Computed properties of In6GaSb7 (R3m)

The starting structure is that of InSb (F-43m), with 1/7 of the In replaced by Ga in one ordered arrangement.

PBE: plane-wave DFT, gave the structure
PET-OMAD-S: machine-learned potential, relaxed for itself

Computing times, on virtual CPUs of a shared Intel Xeon (Granite Rapids) server
Method | k-points | One run
PBE | 8×8×8 | 2.8 min on 8 CPUs
r2SCAN | 8×8×8 | 8.4 min on 2 CPUs
PET-OMAD-S | n/a | under 1 s on 1 CPU
One run is the wall time to compute the 14-atom cell from scratch, at fixed geometry with those k-points, plus any analysis of its bands, orbitals and charges, which differs between methods.

The density of states is a broadened average over interpolated bands, and can be 20% or more from the value at the Fermi level itself. The orbitals' densities at the program's own Fermi level add up to more than the PBE density of states. Two such values in three are over 10% too low, and some by half.

The crystal is trigonal, R3m (No. 160, hexagonal axes), with a = 4.652 Å, c = 79.760 Å. Its sites are Ga 3a (0, 0, 0.1429); In 3a (0, 0, 0.0003), 3a (0, 0, 0.2854), 3a (0, 0, 0.5704), 3a (0, 0, 0.8555), 3a (0, 0, 0.4301), 3a (0, 0, 0.7152); Sb 3a (0, 0, 0.9643), 3a (0, 0, 0.2494), 3a (0, 0, 0.5345), 3a (0, 0, 0.8194), 3a (0, 0, 0.1090), 3a (0, 0, 0.3942), 3a (0, 0, 0.6792).

Method | Formation energy (eV/atom) | Volume per atom (Å³) | Bulk modulus (GPa) | Density of states within 0.4 eV of E_F (states/eV per atom)
PBE | −0.119 | 35.60 | n/a | 0.06
PET-OMAD-S | −0.073 | 33.78 | 43 | n/a

It has no band gap in PBE.

At 0 K, PET-OMAD-S finds no imaginary vibration in a supercell of 56 atoms.